Relaxed structures: WVS3Te

In WVS3Te, every V atom was replaced by Ti, Nb or Mo. Each began in the structure of WVS3Te, and the atoms and the lattice relaxed within its symmetry.

WVS3Te (P3m1), spin-polarized, relaxed in r2SCAN+D3(BJ):
{"group": "P3m1", "cell": {"a": 3.278, "c": 12.485}, "sites": [["S", "1a", 0, 0, 0.1117], ["S", "1c", "2/3", "1/3", 0.6415], ["S", "1c", "2/3", "1/3", 0.8735], ["Te", "1a", 0, 0, 0.3852], ["V", "1a", 0, 0, 0.7579], ["W", "1c", "2/3", "1/3", 0.2302]]}

WVS3Te (P3m1), spin-polarized, relaxed in rVV10:
{"group": "P3m1", "cell": {"a": 3.318, "c": 12.568}, "sites": [["S", "1a", 0, 0, 0.1105], ["S", "1c", "2/3", "1/3", 0.6406], ["S", "1c", "2/3", "1/3", 0.8739], ["Te", "1a", 0, 0, 0.3874], ["V", "1a", 0, 0, 0.7577], ["W", "1c", "2/3", "1/3", 0.2299]]}

WVS3Te (P3m1), spin-polarized, relaxed in HSE06+D3(BJ):
{"group": "P3m1", "cell": {"a": 3.227, "c": 11.965}, "sites": [["S", "1a", 0, 0, 0.107], ["S", "1c", "2/3", "1/3", 0.6366], ["S", "1c", "2/3", "1/3", 0.8766], ["Te", "1a", 0, 0, 0.3921], ["V", "1a", 0, 0, 0.757], ["W", "1c", "2/3", "1/3", 0.2306]]}

WTiS3Te (P3m1), spin-polarized, relaxed in r2SCAN+D3(BJ):
{"group": "P3m1", "cell": {"a": 3.342, "c": 12.478}, "sites": [["S", "1a", 0, 0, 0.1144], ["S", "1c", "2/3", "1/3", 0.6374], ["S", "1c", "2/3", "1/3", 0.8761], ["Te", "1a", 0, 0, 0.3838], ["Ti", "1a", 0, 0, 0.7577], ["W", "1c", "2/3", "1/3", 0.2306]]}

WTiS3Te (P3m1), spin-polarized, relaxed in rVV10:
{"group": "P3m1", "cell": {"a": 3.391, "c": 12.552}, "sites": [["S", "1a", 0, 0, 0.1128], ["S", "1c", "2/3", "1/3", 0.637], ["S", "1c", "2/3", "1/3", 0.8769], ["Te", "1a", 0, 0, 0.3853], ["Ti", "1a", 0, 0, 0.7581], ["W", "1c", "2/3", "1/3", 0.2299]]}

WTiS3Te (P3m1), spin-polarized, relaxed in HSE06+D3(BJ):
{"group": "P3m1", "cell": {"a": 3.284, "c": 12.034}, "sites": [["S", "1a", 0, 0, 0.1098], ["S", "1c", "2/3", "1/3", 0.6331], ["S", "1c", "2/3", "1/3", 0.8793], ["Te", "1a", 0, 0, 0.3896], ["Ti", "1a", 0, 0, 0.7573], ["W", "1c", "2/3", "1/3", 0.2309]]}

WNbS3Te (P3m1), relaxed in r2SCAN+D3(BJ):
{"group": "P3m1", "cell": {"a": 3.343, "c": 12.574}, "sites": [["Nb", "1a", 0, 0, 0.7563], ["S", "1a", 0, 0, 0.1164], ["S", "1c", "2/3", "1/3", 0.633], ["S", "1c", "2/3", "1/3", 0.879], ["Te", "1a", 0, 0, 0.3836], ["W", "1c", "2/3", "1/3", 0.2316]]}

WMoS3Te (P3m1), relaxed in r2SCAN+D3(BJ):
{"group": "P3m1", "cell": {"a": 3.255, "c": 12.774}, "sites": [["Mo", "1a", 0, 0, 0.7572], ["S", "1a", 0, 0, 0.1138], ["S", "1c", "2/3", "1/3", 0.6377], ["S", "1c", "2/3", "1/3", 0.8769], ["Te", "1a", 0, 0, 0.3831], ["W", "1c", "2/3", "1/3", 0.2314]]}

WMoS3Te (P3m1), relaxed in rVV10:
{"group": "P3m1", "cell": {"a": 3.307, "c": 12.864}, "sites": [["Mo", "1a", 0, 0, 0.7575], ["S", "1a", 0, 0, 0.1123], ["S", "1c", "2/3", "1/3", 0.6373], ["S", "1c", "2/3", "1/3", 0.878], ["Te", "1a", 0, 0, 0.3841], ["W", "1c", "2/3", "1/3", 0.2308]]}

WMoS3Te (P3m1), relaxed in HSE06+D3(BJ):
{"group": "P3m1", "cell": {"a": 3.194, "c": 12.264}, "sites": [["Mo", "1a", 0, 0, 0.7559], ["S", "1a", 0, 0, 0.1094], ["S", "1c", "2/3", "1/3", 0.6318], ["S", "1c", "2/3", "1/3", 0.8803], ["Te", "1a", 0, 0, 0.3903], ["W", "1c", "2/3", "1/3", 0.2323]]}

WMoS3Te (P3m1), held on the lattice of WVS3Te, relaxed in r2SCAN+D3(BJ):
{"group": "P3m1", "cell": {"a": 3.278, "c": 12.482}, "sites": [["Mo", "1a", 0, 0, 0.7572], ["S", "1a", 0, 0, 0.1118], ["S", "1c", "2/3", "1/3", 0.6358], ["S", "1c", "2/3", "1/3", 0.8789], ["Te", "1a", 0, 0, 0.3852], ["W", "1c", "2/3", "1/3", 0.2311]]}

WMoS3Te (P3m1), held on the lattice of WVS3Te, relaxed in rVV10:
{"group": "P3m1", "cell": {"a": 3.318, "c": 12.571}, "sites": [["Mo", "1a", 0, 0, 0.7575], ["S", "1a", 0, 0, 0.11], ["S", "1c", "2/3", "1/3", 0.6351], ["S", "1c", "2/3", "1/3", 0.8802], ["Te", "1a", 0, 0, 0.3867], ["W", "1c", "2/3", "1/3", 0.2305]]}

WMoS3Te (P3m1), held on the lattice of WVS3Te, relaxed in HSE06+D3(BJ):
{"group": "P3m1", "cell": {"a": 3.227, "c": 11.969}, "sites": [["Mo", "1a", 0, 0, 0.7561], ["S", "1a", 0, 0, 0.1073], ["S", "1c", "2/3", "1/3", 0.6302], ["S", "1c", "2/3", "1/3", 0.8824], ["Te", "1a", 0, 0, 0.3921], ["W", "1c", "2/3", "1/3", 0.2319]]}
